Relaxed structures: Ni2Si

Films of Ni2Si with (111) faces were cut to different thicknesses. Each has the bulk's composition, and bare surfaces. The in-plane lattice was held at the bulk's, and all atoms relaxed.

The (111) surface of Ni2Si (Fm-3m), 6.1 Å film, relaxed in r2SCAN (VASP):
6
Lattice="3.7218 0 0 -1.8609 3.2232 0 0 0 17.5504" pbc="T T F"
Ni 0 0 6.705
Si 1.861 1.074 7.251
Ni 0 2.149 8.004
Ni 1.861 1.074 9.546
Si 0 2.149 10.299
Ni 0 0 10.845

The (111) surface of Ni2Si (Fm-3m), 6.1 Å film, relaxed in PBEsol (VASP):
6
Lattice="3.7155 0 0 -1.8577 3.2177 0 0 0 17.5504" pbc="T T F"
Ni 0 0 6.718
Si 1.858 1.073 7.25
Ni 0 2.145 8.01
Ni 1.858 1.073 9.541
Si 0 2.145 10.3
Ni 0 0 10.833

The (111) surface of Ni2Si (Fm-3m), 9.1 Å film, relaxed in r2SCAN (VASP):
9
Lattice="3.7218 0 0 -1.8609 3.2232 0 0 0 20.5839" pbc="T T F"
Ni 0 0 6.706
Si 1.861 1.074 7.222
Ni 0 2.149 8.011
Ni 1.861 1.074 9.524
Si 0 2.149 10.292
Ni 0 0 11.06
Ni 0 2.149 12.573
Si 0 0 13.362
Ni 1.861 1.074 13.878

The (111) surface of Ni2Si (Fm-3m), 9.1 Å film, relaxed in PBEsol (VASP):
9
Lattice="3.7155 0 0 -1.8577 3.2177 0 0 0 20.5839" pbc="T T F"
Ni 0 0 6.717
Si 1.858 1.073 7.228
Ni 0 2.145 8.017
Ni 1.858 1.073 9.526
Si 0 2.145 10.292
Ni 0 0 11.058
Ni 0 2.145 12.567
Si 0 0 13.356
Ni 1.858 1.073 13.867

The (111) surface of Ni2Si (Fm-3m), 12.1 Å film, relaxed in r2SCAN (VASP):
12
Lattice="3.7218 0 0 -1.8609 3.2232 0 0 0 23.6175" pbc="T T F"
Ni 0 0 6.724
Si 1.861 1.074 7.243
Ni 0 2.149 8.013
Ni 1.861 1.074 9.543
Si 0 2.149 10.284
Ni 0 0 11.057
Ni 0 2.149 12.56
Si 0 0 13.334
Ni 1.861 1.074 14.075
Ni 0 0 15.605
Si 1.861 1.074 16.374
Ni 0 2.149 16.894

The (111) surface of Ni2Si (Fm-3m), 12.1 Å film, relaxed in PBEsol (VASP):
12
Lattice="3.7155 0 0 -1.8577 3.2177 0 0 0 23.6175" pbc="T T F"
Ni 0 0 6.739
Si 1.858 1.073 7.253
Ni 0 2.145 8.024
Ni 1.858 1.073 9.549
Si 0 2.145 10.289
Ni 0 0 11.058
Ni 0 2.145 12.56
Si 0 0 13.328
Ni 1.858 1.073 14.069
Ni 0 0 15.594
Si 1.858 1.073 16.365
Ni 0 2.145 16.878

The (111) surface of Ni2Si (Fm-3m), 15.2 Å film, relaxed in r2SCAN (VASP):
15
Lattice="3.7218 0 0 -1.8609 3.2232 0 0 0 26.6511" pbc="T T F"
Ni 0 0 6.715
Si 1.861 1.074 7.243
Ni 0 2.149 8.014
Ni 1.861 1.074 9.542
Si 0 2.149 10.289
Ni 0 0 11.051
Ni 0 2.149 12.567
Si 0 0 13.326
Ni 1.861 1.074 14.084
Ni 0 0 15.6
Si 1.861 1.074 16.362
Ni 0 2.149 17.109
Ni 1.861 1.074 18.638
Si 0 2.149 19.408
Ni 0 0 19.936

The (111) surface of Ni2Si (Fm-3m), 15.2 Å film, relaxed in PBEsol (VASP):
15
Lattice="3.7155 0 0 -1.8577 3.2177 0 0 0 26.6511" pbc="T T F"
Ni 0 0 6.735
Si 1.858 1.073 7.256
Ni 0 2.145 8.027
Ni 1.858 1.073 9.55
Si 0 2.145 10.298
Ni 0 0 11.054
Ni 0 2.145 12.57
Si 0 0 13.326
Ni 1.858 1.073 14.081
Ni 0 0 15.597
Si 1.858 1.073 16.354
Ni 0 2.145 17.101
Ni 1.858 1.073 18.624
Si 0 2.145 19.395
Ni 0 0 19.916
